Relaxed structures: ZrMoN2

Biaxial strain was applied to ZrMoN2 in the (11-20) plane. Positive strain is tensile. The atoms and the rest of the lattice relaxed, so that the only stress is the imposed one.

ZrMoN2 (P-3m1), -1.5% biaxial strain in the (11-20) plane, relaxed in PBEsol:
{"group": "C2/m", "cell": {"a": 5.009, "b": 2.971, "c": 5.72, "beta": 90.0}, "sites": [["Mo", "2a", 0, 0, 0], ["N", "4i", 0.1628, 0.5, 0.2366], ["Zr", "2c", 0, 0, 0.5]]}

ZrMoN2 (P-3m1), +1.5% biaxial strain in the (11-20) plane, relaxed in PBEsol:
{"group": "C2/m", "cell": {"a": 5.161, "b": 2.904, "c": 5.894, "beta": 90.0}, "sites": [["Mo", "2a", 0, 0, 0], ["N", "4i", 0.17, 0.5, 0.2351], ["Zr", "2c", 0, 0, 0.5]]}

ZrMoN2 (P-3m1), +3% biaxial strain in the (11-20) plane, relaxed in PBEsol:
{"group": "C2/m", "cell": {"a": 5.237, "b": 2.876, "c": 5.982, "beta": 90.0}, "sites": [["Mo", "2a", 0, 0, 0], ["N", "4i", 0.1729, 0.5, 0.234], ["Zr", "2c", 0, 0, 0.5]]}

ZrMoN2 (P-3m1), +3% biaxial strain in the (11-20) plane, other dimensions held, relaxed in PBEsol:
{"group": "C2/m", "cell": {"a": 5.237, "b": 2.936, "c": 5.982, "beta": 90.0}, "sites": [["Mo", "2a", 0, 0, 0], ["N", "4i", 0.1701, 0.5, 0.2343], ["Zr", "2c", 0, 0, 0.5]]}
